Computed properties of TaV3C4 (Pm-3m)

TaV3C4 was modelled from TaC (Fm-3m) by replacing 75% of the Ta by V in an ordered pattern.

Method
We optimised the atoms and lattice with plane-wave PBEsol in our DFT code, keeping the symmetry. For comparison we relaxed it with the machine-learned potential MACE-MPA-0, r2SCAN (our DFT code) and AM05 (VASP).

Computing times, on virtual CPUs of a shared Intel Xeon (Granite Rapids) server
Method | k-points | One run
PBEsol (our DFT code) | 9×9×9 | 15 s on 1 CPU
AM05 (VASP) | 9×9×9 | not given
r2SCAN (our DFT code) | 9×9×9 | 11 s on 1 CPU
MACE-MPA-0 | n/a | under 1 s on 1 CPU
One run is the wall time to compute the 8-atom cell from scratch, at fixed geometry with those k-points, plus any analysis of its bands, orbitals and charges, which differs between methods.

The density of states is a broadened average over interpolated bands, and can be 20% or more from the value at the Fermi level itself. The formation energy's elemental references include diamond-cubic C.

Structure
The crystal is cubic (Pm-3m). Its primitive cell in POSCAR format:
TaV3C4
1.0
0 -4.2219 0
0 0 4.2219
-4.2219 0 0
C V Ta
4 3 1
Direct
0.5 0.5 0.5
0.5 0 0
0 0.5 0
0 0 0.5
0 0 0
0 0.5 0.5
0.5 0 0.5
0.5 0.5 0

Properties
Property | PBEsol | MACE-MPA-0 | r2SCAN | AM05
Formation energy (eV/atom) | −0.519 | −0.473 | −0.583 | −0.477
Volume per atom (Å³) | 9.41 | 9.62 | 9.58 | 9.40
Bulk modulus (GPa) | 326 | 324 | 320 | 329
Density of states at E_F (states/eV per atom) | 0.53 | n/a | 0.53 | 0.54
Shear modulus (GPa) | 229 | 184 | 230 | 230
Highest phonon at Γ (cm⁻¹) | 762 | 636 | 747 | n/a

It has no band gap in PBEsol, and the states at the Fermi level are mainly V d.

Stability
At 0 K, PBEsol finds no imaginary vibration at the zone centre.